Relaxed structures: BP

In BP, one P atom in 18 (site 1 of 2) was replaced by C, O or S. All runs used one cell of 36 atoms, in which the atoms and the lattice relaxed.

BP (P3m1), relaxed in rev-vdW-DF2 (VASP):
{"group": "P3m1", "cell": {"a": 3.21, "c": 7.142}, "sites": [["B", "1a", 0, 0, 0], ["B", "1c", "2/3", "1/3", 0.5001], ["P", "1b", "1/3", "2/3", 0.5], ["P", "1c", "2/3", "1/3", 0.9999]]}

C substituting for P (site 1 of 2) in BP (P3m1), 1 in 18, spin-polarized, relaxed in rev-vdW-DF2 (VASP):
{"group": "R3m", "cell": {"a": 9.548, "c": 21.196}, "sites": [["B", "3a", 0, 0, 0.2773], ["B", "3a", 0, 0, 0.6118], ["B", "3a", 0, 0, 0.9441], ["B", "9b", 0.1902, 0.0951, 0.7778], ["B", "9b", 0.2214, 0.4429, 0.1112], ["B", "9b", 0.2221, 0.4442, 0.7778], ["B", "18c", 0.0001, 0.3334, 0.6111], ["C", "3a", 0, 0, 0.7778], ["P", "3a", 0, 0, 0.1111], ["P", "3a", 0, 0, 0.4445], ["P", "9b", 0.1111, 0.2221, 0.6117], ["P", "9b", 0.1111, 0.5555, 0.9444], ["P", "9b", 0.1111, 0.2221, 0.9438], ["P", "18c", 0.0071, 0.34, 0.4445]]}

O substituting for P (site 1 of 2) in BP (P3m1), 1 in 18, relaxed in rev-vdW-DF2 (VASP):
{"group": "R3m", "cell": {"a": 9.521, "c": 21.25}, "sites": [["B", "3a", 0, 0, 0.2765], ["B", "3a", 0, 0, 0.6105], ["B", "3a", 0, 0, 0.9463], ["B", "9b", 0.1936, 0.0968, 0.111], ["B", "9b", 0.222, 0.111, 0.444], ["B", "9b", 0.2222, 0.4443, 0.4446], ["B", "18c", 0, 0.3334, 0.2778], ["O", "3a", 0, 0, 0.1111], ["P", "3a", 0, 0, 0.4438], ["P", "3a", 0, 0, 0.7785], ["P", "9b", 0.1111, 0.2221, 0.9459], ["P", "9b", 0.1111, 0.2222, 0.2766], ["P", "9b", 0.1111, 0.2222, 0.6112], ["P", "18c", 0.0003, 0.3255, 0.1111]]}
